Relaxed structures: Sr4Sn2BiSbP4

In Sr4Sn2BiSbP4, one Sr atom in 8 (next to 5 P and 1 Sn) was replaced by Ca or Ba. All runs used one cell of 24 atoms, in which the atoms and the lattice relaxed.

Sr4Sn2BiSbP4 (Fmm2), relaxed in PBE:
{"group": "Fmm2", "cell": {"a": 8.856, "b": 8.868, "c": 18.066}, "sites": [["Bi", "4a", 0, 0, 0.4749], ["P", "4a", 0, 0, 0.3324], ["P", "4a", 0, 0, 0.8385], ["P", "8b", 0.25, 0.25, 0.1628], ["Sb", "4a", 0, 0, 0.9758], ["Sn", "8b", 0.25, 0.25, 0.0246], ["Sr", "4a", 0, 0, 0.1662], ["Sr", "4a", 0, 0, 0.6711], ["Sr", "8b", 0.25, 0.25, 0.3332]]}

Ca substituting for Sr (next to 5 P and 1 Sn) in Sr4Sn2BiSbP4 (Fmm2), 1 in 8, relaxed in PBE:
24
Lattice="8.8128 0.0005 0 0.0005 8.8232 0 -0.0003 -4.4116 9.012" pbc="T T T"
Sn 4.406 0 0.427
Sn 0 4.412 0.412
Sn 0 0 0.472
Sn 4.407 4.412 0.451
P 4.406 0 2.924
P 0 4.412 2.921
P 0 0 2.977
Sr 6.613 2.207 3
P 4.407 4.412 2.95
Sr 2.2 6.617 3
Sr 2.199 2.205 3.088
Sr 6.614 6.619 3.088
Ca 0 0 5.918
P 2.15 -2.153 5.995
Sr 4.406 0 6.006
P 6.663 2.154 5.995
Sr 0 4.412 6.004
Sr 4.407 4.412 6
P 6.662 -2.154 6.106
P 2.15 2.154 6.106
Bi 2.197 -2.199 8.567
Sb 6.615 -2.197 8.585
Sb 2.197 2.197 8.585
Bi 6.616 2.2 8.567

Ba substituting for Sr (next to 5 P and 1 Sn) in Sr4Sn2BiSbP4 (Fmm2), 1 in 8, relaxed in PBE:
24
Lattice="8.9119 0.0001 0 0.0001 8.9204 0 0 -4.4602 9.0536" pbc="T T T"
Sn 0 0 0.419
Sn 4.456 4.46 0.436
Sn 4.456 0 0.458
Sn 0 4.46 0.488
P 0 0 2.914
P 4.456 4.46 2.934
P 4.456 0 2.954
Sr 6.679 2.231 3.005
P 0 4.46 2.976
Sr 2.233 6.69 3.005
Sr 2.233 2.233 3.093
Sr 6.679 6.687 3.093
P 2.279 -2.279 6.013
Sr 4.456 0 6.031
P 6.633 2.279 6.013
Sr 0 4.46 6.038
Sr 4.456 4.46 6.039
P 6.632 -2.28 6.123
Ba 0 0 6.109
P 2.28 2.28 6.123
Bi 2.233 -2.237 8.588
Sb 6.678 -2.239 8.601
Sb 2.234 2.239 8.601
Bi 6.679 2.237 8.588
